Relaxed structures: CuTaS3

Biaxial strain was applied to CuTaS3 in the (001) plane. Positive strain is tensile. The atoms and the rest of the lattice relaxed, so that the only stress is the imposed one.

CuTaS3 (Pnma), -1.2% biaxial strain in the (001) plane, relaxed in PBEsol (VASP):
{"group": "Pnma", "cell": {"a": 9.268, "b": 3.427, "c": 11.808}, "sites": [["Cu", "4c", 0.2269, 0.25, 0.2857], ["S", "4c", 0.0761, 0.75, 0.3237], ["S", "4c", 0.0846, 0.75, 0.9047], ["S", "4c", 0.2132, 0.75, 0.5999], ["Ta", "4c", 0.1077, 0.75, 0.1309]]}

CuTaS3 (Pnma), +1.2% biaxial strain in the (001) plane, relaxed in PBEsol (VASP):
{"group": "Pnma", "cell": {"a": 9.494, "b": 3.51, "c": 11.579}, "sites": [["Cu", "4c", 0.2238, 0.25, 0.2886], ["S", "4c", 0.0796, 0.75, 0.3285], ["S", "4c", 0.0814, 0.75, 0.9015], ["S", "4c", 0.2223, 0.75, 0.5985], ["Ta", "4c", 0.1067, 0.75, 0.1315]]}

CuTaS3 (Pnma), +2.4% biaxial strain in the (001) plane, relaxed in PBEsol (VASP):
{"group": "Pnma", "cell": {"a": 9.606, "b": 3.552, "c": 11.482}, "sites": [["Cu", "4c", 0.2233, 0.25, 0.2893], ["S", "4c", 0.0796, 0.75, 0.8998], ["S", "4c", 0.0823, 0.75, 0.3303], ["S", "4c", 0.2265, 0.75, 0.5972], ["Ta", "4c", 0.1065, 0.75, 0.1315]]}

CuTaS3 (Pnma), +2.4% biaxial strain in the (001) plane, other dimensions held, relaxed in PBEsol (VASP):
{"group": "Pnma", "cell": {"a": 9.606, "b": 3.552, "c": 11.686}, "sites": [["Cu", "4c", 0.227, 0.25, 0.2858], ["S", "4c", 0.0791, 0.75, 0.9002], ["S", "4c", 0.0856, 0.75, 0.3257], ["S", "4c", 0.2257, 0.75, 0.5961], ["Ta", "4c", 0.1072, 0.75, 0.1306]]}
